Relaxed structures: ScHf3Al8

In ScHf3Al8, one Al atom in 24 (site 3 of 4) was replaced by Si, Sn or Pb. All runs used one cell of 36 atoms, in which the atoms and the lattice relaxed.

ScHf3Al8 (P3m1), relaxed in r2SCAN:
{"group": "P3m1", "cell": {"a": 5.244, "c": 8.7}, "sites": [["Al", "1b", "1/3", "2/3", 0.066], ["Al", "1b", "1/3", "2/3", 0.5657], ["Al", "3d", 0.1629, 0.3258, 0.3176], ["Al", "3d", 0.504, 0.0081, 0.8137], ["Hf", "1a", 0, 0, 0.6304], ["Hf", "1c", "2/3", "1/3", 0.1341], ["Hf", "1c", "2/3", "1/3", 0.5001], ["Sc", "1a", 0, 0, 0.9998]]}

ScHf3Al8 (P3m1), relaxed in PBEsol:
{"group": "P3m1", "cell": {"a": 5.225, "c": 8.677}, "sites": [["Al", "1b", "1/3", "2/3", 0.4344], ["Al", "1b", "1/3", "2/3", 0.934], ["Al", "3d", 0.1629, 0.3257, 0.6826], ["Al", "3d", 0.5041, 0.0082, 0.1861], ["Hf", "1a", 0, 0, 0.3695], ["Hf", "1c", "2/3", "1/3", 0.4999], ["Hf", "1c", "2/3", "1/3", 0.8659], ["Sc", "1a", 0, 0, 0.0003]]}

ScHf3Al8 (P3m1), relaxed in HSE06:
{"group": "P3m1", "cell": {"a": 5.252, "c": 8.73}, "sites": [["Al", "1b", "1/3", "2/3", 0.066], ["Al", "1b", "1/3", "2/3", 0.5656], ["Al", "3d", 0.1628, 0.3256, 0.3176], ["Al", "3d", 0.5042, 0.0083, 0.8136], ["Hf", "1a", 0, 0, 0.6308], ["Hf", "1c", "2/3", "1/3", 0.1347], ["Hf", "1c", "2/3", "1/3", 0.4998], ["Sc", "1a", 0, 0, 0.9994]]}

Si substituting for Al (site 3 of 4) in ScHf3Al8 (P3m1), 1 in 24, relaxed in r2SCAN:
36
Lattice="-0.0014 0.0008 -8.6857 7.8457 4.5337 0.0009 7.8423 -4.5277 0.0017" pbc="T T T"
Sc 7.846 -4.516 -8.68
Sc 5.227 0.004 -8.682
Sc 10.451 -0.005 -8.68
Al 6.578 -2.244 -7.071
Al 2.614 -0.031 -7.07
Al 7.849 -0.043 -7.071
Al 13.075 -0.031 -7.072
Al 3.95 2.284 -7.07
Al 6.507 2.288 -7.07
Al 9.185 2.285 -7.072
Al 11.734 2.286 -7.069
Si 9.114 -2.241 -7.049
Hf 7.852 -4.512 -5.479
Hf 5.229 0.002 -5.478
Hf 10.45 -0.012 -5.479
Al 5.229 -3.018 -4.914
Al 2.615 1.511 -4.91
Al 7.845 1.512 -4.914
Hf 2.609 -1.503 -4.353
Hf 7.849 -1.51 -4.358
Hf 13.065 -1.505 -4.351
Al 9.117 -3.783 -2.752
Al 5.23 -1.475 -2.756
Al 10.452 -1.472 -2.752
Al 3.95 0.741 -2.753
Al 6.509 0.74 -2.756
Al 9.18 0.744 -2.757
Al 11.736 0.745 -2.756
Al 14.407 0.743 -2.756
Al 7.843 3.057 -2.757
Hf 2.611 -1.502 -1.155
Hf 13.065 -1.506 -1.153
Hf 7.847 -1.509 -1.144
Al 5.231 -3.02 -0.573
Al 10.455 -3.015 -0.567
Al 7.848 1.512 -0.573

Si substituting for Al (site 3 of 4) in ScHf3Al8 (P3m1), 1 in 24, relaxed in PBEsol:
36
Lattice="-0.0016 0.0009 -8.6614 7.8169 4.5169 0.001 7.8137 -4.5112 0.0019" pbc="T T T"
Sc 7.819 -4.498 -8.653
Sc 5.207 0.004 -8.657
Sc 10.412 -0.008 -8.653
Al 6.555 -2.236 -7.053
Al 2.603 -0.031 -7.051
Al 7.82 -0.044 -7.053
Al 13.027 -0.032 -7.053
Al 3.935 2.276 -7.051
Al 6.483 2.28 -7.051
Al 9.151 2.277 -7.054
Al 11.69 2.278 -7.05
Si 9.08 -2.232 -7.028
Hf 7.824 -4.495 -5.465
Hf 5.21 0.002 -5.464
Hf 10.411 -0.014 -5.465
Al 5.21 -3.007 -4.9
Al 2.606 1.505 -4.895
Al 7.816 1.506 -4.9
Hf 2.6 -1.497 -4.341
Hf 7.82 -1.505 -4.348
Hf 13.017 -1.499 -4.339
Al 9.084 -3.77 -2.743
Al 5.211 -1.469 -2.748
Al 10.414 -1.466 -2.743
Al 3.936 0.737 -2.743
Al 6.484 0.737 -2.748
Al 9.146 0.741 -2.748
Al 11.692 0.742 -2.747
Al 14.355 0.74 -2.747
Al 7.814 3.047 -2.748
Hf 2.601 -1.497 -1.151
Hf 7.819 -1.504 -1.138
Hf 13.017 -1.5 -1.149
Al 5.211 -3.009 -0.571
Al 10.415 -3.003 -0.564
Al 7.818 1.507 -0.571

Si substituting for Al (site 3 of 4) in ScHf3Al8 (P3m1), 1 in 24, relaxed in HSE06:
36
Lattice="-0.0018 0.0011 -8.7143 7.8569 4.5392 0.0011 7.8542 -4.5346 0.0022" pbc="T T T"
Sc 7.857 -4.522 -8.705
Sc 5.234 0.004 -8.708
Sc 10.465 -0.006 -8.705
Al 6.587 -2.246 -7.094
Si 9.125 -2.243 -7.068
Al 2.618 -0.032 -7.093
Al 7.859 -0.044 -7.094
Al 13.094 -0.033 -7.095
Al 3.957 2.286 -7.093
Al 6.516 2.292 -7.092
Al 9.199 2.288 -7.096
Al 11.75 2.288 -7.091
Hf 7.864 -4.518 -5.5
Hf 5.236 0.002 -5.5
Hf 10.464 -0.014 -5.5
Al 5.238 -3.023 -4.928
Al 2.621 1.512 -4.923
Al 7.857 1.513 -4.928
Hf 2.613 -1.505 -4.366
Hf 7.861 -1.513 -4.371
Hf 13.084 -1.508 -4.364
Al 9.129 -3.789 -2.76
Al 5.237 -1.477 -2.765
Al 10.466 -1.474 -2.76
Al 3.957 0.741 -2.76
Al 6.517 0.741 -2.765
Al 9.194 0.744 -2.765
Al 11.752 0.744 -2.765
Al 14.429 0.743 -2.764
Al 7.854 3.062 -2.766
Hf 2.614 -1.504 -1.162
Hf 7.859 -1.512 -1.15
Hf 13.084 -1.509 -1.16
Al 10.471 -3.02 -0.568
Al 7.86 1.514 -0.575
Al 13.096 1.513 -0.574

Sn substituting for Al (site 3 of 4) in ScHf3Al8 (P3m1), 1 in 24, relaxed in r2SCAN:
36
Lattice="0.0011 -0.0006 -8.7275 7.8964 4.5375 -0.0006 7.9149 -4.5697 -0.0013" pbc="T T T"
Sn 9.174 -2.265 -7.128
Al 6.526 -2.228 -7.1
Al 2.696 -0.084 -7.104
Al 13.171 -0.06 -7.105
Al 7.818 0.01 -7.1
Al 11.797 2.228 -7.101
Al 4.046 2.255 -7.104
Al 6.576 2.325 -7.101
Al 9.245 2.279 -7.104
Hf 5.269 -0.01 -5.496
Hf 10.547 -0.01 -5.483
Hf 7.889 4.526 -5.483
Al 2.689 1.48 -4.899
Al 7.907 1.511 -4.926
Al 13.167 1.482 -4.927
Hf 13.178 -1.542 -4.372
Hf 10.532 3.014 -4.371
Hf 7.893 -1.525 -4.347
Al 9.2 -3.827 -2.771
Al 5.276 -1.5 -2.77
Al 10.54 -1.506 -2.771
Al 4 0.723 -2.774
Al 6.563 0.729 -2.77
Al 9.254 0.725 -2.77
Al 11.825 0.716 -2.77
Al 14.522 0.709 -2.771
Al 7.9 3.057 -2.769
Hf 2.638 -1.523 -1.165
Hf 7.891 -1.524 -1.191
Hf 13.179 -1.544 -1.166
Al 2.703 1.472 -0.623
Al 7.907 1.508 -0.584
Al 13.17 1.484 -0.584
Sc 5.271 -0.011 -0.008
Sc 10.545 -0.009 -0.016
Sc 7.887 4.527 -0.016

Sn substituting for Al (site 3 of 4) in ScHf3Al8 (P3m1), 1 in 24, relaxed in PBEsol:
36
Lattice="0.0012 -0.0007 -8.7021 7.8666 4.5192 -0.0008 7.8862 -4.5531 -0.0015" pbc="T T T"
Sn 9.139 -2.256 -7.107
Al 6.501 -2.217 -7.081
Al 2.688 -0.084 -7.085
Al 13.122 -0.062 -7.086
Al 7.787 0.009 -7.081
Al 4.032 2.245 -7.085
Al 11.75 2.215 -7.083
Al 6.553 2.319 -7.082
Al 9.211 2.27 -7.085
Hf 5.249 -0.01 -5.481
Hf 10.508 -0.012 -5.469
Hf 7.861 4.509 -5.468
Al 2.679 1.473 -4.885
Al 7.878 1.504 -4.912
Al 13.119 1.475 -4.913
Hf 13.13 -1.537 -4.36
Hf 10.492 3 -4.359
Hf 7.864 -1.52 -4.336
Al 9.167 -3.813 -2.762
Al 5.257 -1.494 -2.761
Al 10.501 -1.502 -2.762
Al 3.986 0.719 -2.765
Al 6.538 0.725 -2.761
Al 9.22 0.72 -2.761
Al 11.781 0.711 -2.761
Al 14.469 0.704 -2.762
Al 7.871 3.045 -2.76
Hf 7.862 -1.519 -1.187
Hf 13.131 -1.539 -1.163
Hf 10.495 3.001 -1.162
Al 2.694 1.465 -0.619
Al 7.878 1.501 -0.582
Al 13.121 1.477 -0.582
Sc 5.251 -0.011 -0.008
Sc 10.505 -0.012 -0.015
Sc 7.859 4.511 -0.014

Sn substituting for Al (site 3 of 4) in ScHf3Al8 (P3m1), 1 in 24, relaxed in HSE06:
36
Lattice="0.0009 -0.0005 -8.7551 7.9072 4.5432 -0.0006 7.9263 -4.5762 -0.0011" pbc="T T T"
Sn 9.187 -2.268 -7.148
Al 6.535 -2.23 -7.122
Al 2.701 -0.084 -7.127
Al 13.189 -0.062 -7.128
Al 7.828 0.009 -7.122
Al 11.811 2.23 -7.123
Al 4.053 2.257 -7.127
Al 6.585 2.33 -7.122
Al 9.258 2.283 -7.127
Hf 5.275 -0.009 -5.518
Hf 10.561 -0.011 -5.505
Hf 7.9 4.533 -5.504
Al 2.694 1.481 -4.912
Al 7.919 1.513 -4.941
Al 13.186 1.483 -4.941
Hf 7.904 -1.528 -4.36
Hf 13.197 -1.544 -4.385
Hf 10.546 3.017 -4.384
Al 9.212 -3.832 -2.779
Al 5.283 -1.501 -2.779
Al 10.554 -1.508 -2.779
Al 4.006 0.723 -2.781
Al 6.571 0.729 -2.779
Al 9.268 0.724 -2.779
Al 11.841 0.715 -2.778
Al 14.543 0.709 -2.779
Al 7.912 3.062 -2.778
Hf 2.641 -1.525 -1.172
Hf 7.903 -1.527 -1.195
Hf 13.197 -1.547 -1.173
Al 2.708 1.473 -0.625
Al 7.919 1.509 -0.585
Al 13.189 1.485 -0.586
Sc 5.278 -0.011 -0.005
Sc 10.56 -0.009 -0.013
Sc 7.898 4.533 -0.013

Pb substituting for Al (site 3 of 4) in ScHf3Al8 (P3m1), 1 in 24, relaxed in r2SCAN:
36
Lattice="0.002 -0.0011 -8.7415 7.9108 4.5387 -0.0012 7.9356 -4.5816 -0.0024" pbc="T T T"
Pb 9.191 -2.271 -7.159
Al 6.513 -2.222 -7.108
Al 2.726 -0.1 -7.115
Al 13.199 -0.069 -7.117
Al 7.81 0.023 -7.108
Al 4.078 2.243 -7.115
Al 11.815 2.209 -7.112
Al 6.598 2.337 -7.111
Al 9.263 2.277 -7.116
Hf 5.28 -0.013 -5.503
Hf 10.577 -0.006 -5.481
Hf 7.898 4.516 -5.48
Al 2.707 1.472 -4.899
Al 7.926 1.511 -4.931
Al 13.194 1.472 -4.933
Hf 13.209 -1.552 -4.38
Hf 10.552 3.01 -4.379
Hf 7.9 -1.526 -4.342
Al 9.223 -3.836 -2.776
Al 5.289 -1.507 -2.776
Al 10.562 -1.516 -2.776
Al 4.014 0.718 -2.784
Al 6.578 0.727 -2.776
Al 9.275 0.72 -2.775
Al 11.85 0.708 -2.774
Al 14.554 0.699 -2.776
Al 7.916 3.057 -2.773
Hf 13.209 -1.555 -1.169
Hf 2.645 -1.527 -1.167
Hf 7.895 -1.523 -1.214
Al 2.736 1.456 -0.64
Al 7.926 1.504 -0.586
Al 13.2 1.476 -0.587
Sc 5.285 -0.016 -0.012
Sc 10.574 -0.006 -0.026
Sc 7.896 4.519 -0.025

Pb substituting for Al (site 3 of 4) in ScHf3Al8 (P3m1), 1 in 24, relaxed in PBEsol:
36
Lattice="0.0022 -0.0013 -8.7164 7.8814 4.5204 -0.0014 7.9074 -4.5653 -0.0027" pbc="T T T"
Pb 9.157 -2.263 -7.139
Al 6.488 -2.211 -7.088
Al 2.718 -0.1 -7.096
Al 13.15 -0.071 -7.098
Al 7.778 0.022 -7.088
Al 4.064 2.232 -7.096
Al 11.768 2.195 -7.094
Al 6.575 2.332 -7.092
Al 9.229 2.268 -7.097
Hf 5.261 -0.014 -5.487
Hf 10.539 -0.009 -5.467
Hf 7.87 4.498 -5.466
Al 2.697 1.466 -4.886
Al 7.897 1.504 -4.917
Al 13.146 1.465 -4.918
Hf 13.162 -1.547 -4.368
Hf 10.513 2.996 -4.367
Hf 7.871 -1.521 -4.33
Al 9.19 -3.823 -2.767
Al 5.27 -1.502 -2.767
Al 10.524 -1.511 -2.767
Al 4 0.714 -2.776
Al 6.554 0.723 -2.767
Al 9.242 0.715 -2.766
Al 11.806 0.703 -2.765
Al 14.501 0.694 -2.768
Al 7.887 3.045 -2.764
Hf 13.163 -1.551 -1.166
Hf 7.867 -1.518 -1.211
Hf 10.517 2.997 -1.165
Al 2.728 1.449 -0.636
Al 7.897 1.498 -0.584
Al 13.151 1.468 -0.585
Sc 5.266 -0.017 -0.012
Sc 10.535 -0.009 -0.025
Sc 7.868 4.502 -0.024

Pb substituting for Al (site 3 of 4) in ScHf3Al8 (P3m1), 1 in 24, relaxed in HSE06:
36
Lattice="0.0018 -0.001 -8.7685 7.9215 4.5441 -0.0011 7.947 -4.5882 -0.0022" pbc="T T T"
Pb 9.204 -2.275 -7.178
Al 6.523 -2.224 -7.129
Al 2.731 -0.101 -7.137
Al 13.216 -0.071 -7.139
Al 7.819 0.021 -7.129
Al 4.085 2.244 -7.137
Al 11.828 2.21 -7.133
Al 6.607 2.342 -7.132
Al 9.276 2.281 -7.138
Hf 5.286 -0.013 -5.524
Hf 10.591 -0.008 -5.503
Hf 7.909 4.523 -5.502
Al 2.711 1.474 -4.912
Al 7.938 1.513 -4.945
Al 13.213 1.472 -4.946
Hf 13.227 -1.554 -4.393
Hf 7.913 -1.529 -4.355
Hf 10.566 3.013 -4.392
Al 9.234 -3.842 -2.783
Al 5.296 -1.509 -2.784
Al 10.576 -1.517 -2.783
Al 4.02 0.718 -2.791
Al 6.586 0.727 -2.784
Al 9.29 0.719 -2.783
Al 11.865 0.707 -2.782
Al 14.575 0.698 -2.784
Al 7.927 3.062 -2.781
Hf 13.227 -1.558 -1.176
Hf 2.648 -1.529 -1.174
Hf 7.908 -1.526 -1.217
Al 2.741 1.457 -0.642
Al 7.937 1.506 -0.587
Al 13.218 1.476 -0.588
Sc 5.292 -0.016 -0.009
Sc 10.588 -0.007 -0.023
Sc 7.906 4.525 -0.022
